Crystal record: Zr3GeSi (Cmmm)

The starting structure is a calculated one, made by putting other elements into a structure from the Materials Project or the Crystallography Open Database and relaxing it with the learned potential PET-OMat.

r2SCAN: meta-GGA DFT (VASP), gave the structure
PBEsol: plane-wave DFT (VASP), relaxed for itself
MACE-MPA-0: machine-learned potential, relaxed for itself
N12: plane-wave DFT (VASP), relaxed for itself

Computing times, on virtual CPUs of a shared Intel Xeon server
Method | k-points | One run
r2SCAN (VASP) | 5×5×9 | not given
r2SCAN (GPAW) | 5×5×9 | 3.5 min on 8 CPUs
PBEsol (VASP) | 5×5×9 | not given
N12 (VASP) | 5×5×9 | not given
TPSS (VASP) | 5×5×9 | not given
MACE-MPA-0 | n/a | under 1 s on 1 CPU
One run is the wall time to compute the 10-atom cell from scratch, at fixed geometry with those k-points, plus any analysis of its bands, orbitals and charges, which differs between methods.

N12 is a nonseparable gradient functional of the Minnesota family, fitted to molecules and solids. The density of states is a broadened average over interpolated bands, and can be 20% or more from the value at the Fermi level itself.

Formation energy (eV/atom): r2SCAN gives −0.918, PBEsol gives −0.933, MACE-MPA-0 gives −0.861, N12 gives −1.061
Volume per atom (Å³): r2SCAN gives 19.10, PBEsol gives 18.57, MACE-MPA-0 gives 19.03, N12 gives 18.48
Bulk modulus (GPa): MACE-MPA-0 gives 124
Density of states within 0.4 eV of E_F (states/eV per atom): r2SCAN gives 0.69, PBEsol gives 0.70, N12 gives 0.72

It has no band gap in r2SCAN, and the states at the Fermi level are mainly Zr d.

At 0 K, MACE-MPA-0 finds no imaginary vibration in a supercell of 20 atoms.

The crystal is orthorhombic (Cmmm). Its primitive cell in fractional coordinates:
a, b, c = 7.157, 7.157, 3.729 Å; α, β, γ = 90°, 90°, 90.18°
Si 0.377 0.377 0
Si 0.623 0.623 0
Ge 0.8728 0.1272 0
Ge 0.1272 0.8728 0
Zr 0 0.5 0
Zr 0.5 0 0
Zr 0.1757 0.1757 0.5
Zr 0.8243 0.8243 0.5
Zr 0.67 0.33 0.5
Zr 0.33 0.67 0.5